Pd4Cu3In2 (C2/m)

This crystal was built from Pd4Cu3Sn2 (C2/m) by replacing Sn by In.

Method
Our DFT code relaxed the cell in r2SCAN, with our DFT code's soft PAW datasets, plane waves to 500 eV, Gaussian smearing of 0.1 eV. A copy was also relaxed with the hybrid HSE06 (our DFT code), PBEsol (our DFT code) and the machine-learned potential PET-MAD-S 1.6.

Computing times, on virtual CPUs of a shared AMD EPYC server
Method | k-points | One run
r2SCAN (our DFT code) | 8×8×4 | 2 min on 1 CPU
PBEsol (our DFT code) | 8×8×4 | 64 s on 1 CPU
mBEEF (VASP) | 8×8×4 | not given
HSEsol (our DFT code) | 8×8×4 | 1.8 min on 8 CPUs
HSE06 (our DFT code) | 8×8×4 | 1.7 min on 8 CPUs
PET-MAD-S 1.6 | n/a | under 1 s on 1 CPU
One run is the wall time to compute the 9-atom cell from scratch, at fixed geometry with those k-points, plus any analysis of its bands, orbitals and charges, which differs between methods.

HSE06 tends to make a metal's bands too wide and its moments too large, so a GGA is often nearer to measurement. The density of states is a broadened average over interpolated bands, and can be 20% or more from the value at the Fermi level itself.

Structure
The crystal is monoclinic (C2/m). Its primitive cell in extended XYZ format, in Å:
9
Lattice="-2.0461 -0.8999 3.9967 2.0461 -0.8999 3.9967 0 8.18 0.131" pbc="T T T"
Cu 0 0 0
Cu 0 3.051 2.822
Cu 0 3.33 5.302
Pd 0 2.721 0.154
Pd 0 3.659 7.97
Pd 0 0.283 2.72
Pd 0 6.097 5.404
In 0 5.728 2.672
In 0 0.652 5.452

Stability
At 0 K, PBEsol finds no imaginary vibration at the zone centre.

Properties
Property | r2SCAN | HSE06 | PBEsol | PET-MAD-S 1.6
Formation energy (eV/atom) | −0.339 | −0.469 | −0.315 | −0.336
Volume per atom (Å³) | 14.92 | 15.14 | 14.64 | 14.90
Bulk modulus (GPa) | 151 | 136 | 160 | 126
Density of states within 0.4 eV of E_F (states/eV per atom) | 0.34 | 0.26 | 0.37 | n/a
Shear modulus (GPa) | 32 | 32 | 42 | 37
Debye temperature from elasticity (K) | 239 | 241 | 271 | 256

It has no band gap in r2SCAN. It has none in HSEsol or HSE06 either.